Crystal record: FeCrAsO5 (C2/c)

The starting structure is that of Cr2PO5 (C2/c), with the Cr on one of its sites replaced by Fe, and P replaced by As.

VASP relaxed the atoms and the lattice in PBE+U, with PBE PAW potentials (O, Cr_pv, Fe_pv, As), a 520 eV cutoff, Gaussian smearing of 0.05 eV, U = 3.7 eV on Cr d, U = 5.3 eV on Fe d and 5×5×4 k-points along the computed cell's own vectors. r2SCAN was run once at that geometry, with no U, from the same starting spins. Its potential for Cr has the 3p shell in the core. The spins are collinear and spin–orbit coupling is left out, so no moment has an orbital part. An atom's moment is the part within a sphere round it, so the atoms' moments needn't add up to the cell's. In a test, such moments on V to Ni lay typically 0.2 to 0.4 μB from measured ordered moments. In a test, a search of spin orders like the one below ended with antiparallel spins for three in four known antiferromagnets, and with parallel ones for seven in eight ferromagnets.

Computing times, on virtual CPUs of a shared Intel Xeon server
Method | k-points | Work | Runs | Total CPU time
PBE+U (VASP) | 5×5×4 | 1 cell of 16 atoms, relaxed | 7 | 9.5 h
r2SCAN (VASP) | 5×5×4 | 1 cell of 16 atoms, fixed geometry | 1 | 79 min
A total includes any relaxation, mostly from another method's geometry, and further runs for band edges, spin states, other properties or references, whose cells and meshes can differ.

The PBE+U formation energy is against the pure elements, each relaxed by the same method but with no U on Cr or Fe. It includes the fitted corrections of Wang et al. (2021) that the Materials Project uses: −0.687 eV for each O, −1.999 eV for each Cr and −2.256 eV for each Fe. In a test on known compounds, such values lay typically 0.05 eV per atom from measured enthalpies, and over 0.18 in one case of ten. It doesn't show whether the crystal is stable against other compounds.

Net spin moment of the 16-atom cell: PBE+U gives 0.00 μB, r2SCAN gives 0.00 μB
Formation energy: PBE+U gives −1.883 eV/atom
Volume: PBE+U gives 12.35 Å³ per atom

In PBE+U the state given has antiparallel spins that cancel, and a gap at the computed k-points. Its spins started with sizes of 4 μB on Cr and 5 μB on Fe. The crystal was first relaxed from a start with parallel spins, and two other patterns of signs were then tried at that geometry. The lower lay 2 meV per atom of Cr or Fe below the first state, so it was relaxed in its turn and is the one given. The first had parallel spins, with a net moment of 14.00 μB for this cell. So small a difference leaves the true order open. The relaxation kept the symmetry of the atoms and their starting spins. Any distortions of under 0.02 Å were then averaged out.

The crystal is monoclinic (C2/c). Its 16-atom cell in fractional coordinates:
a, b, c = 5.623, 5.623, 7.355 Å; α, β, γ = 111.89°, 111.89°, 90.02°
O 0.6446 0.3554 0.25
O 0.3554 0.6446 0.75
O 0.8061 0.8021 0.5735
O 0.1979 0.1939 0.9265
O 0.8021 0.8061 0.0735
O 0.1939 0.1979 0.4265
O 0.8321 0.3483 0.6413
O 0.6517 0.1679 0.8587
O 0.3483 0.8321 0.1413
O 0.1679 0.6517 0.3587
Cr 0.5 0 0
Cr 0 0.5 0.5
Fe 0.5 0.5 0.5
Fe 0.5 0.5 0
As 0.8787 0.1213 0.75
As 0.1213 0.8787 0.25

Spin moments in μB, in the same order of atoms:
PBE+U: 0.00 0.00 0.00 0.00 0.00 0.00 −0.01 0.01 0.01 −0.01 2.92 −2.92 −3.76 3.76 0.00 0.00
r2SCAN: 0.00 0.00 −0.02 0.02 0.02 −0.02 −0.03 0.03 0.03 −0.03 2.81 −2.81 −3.70 3.70 0.00 0.00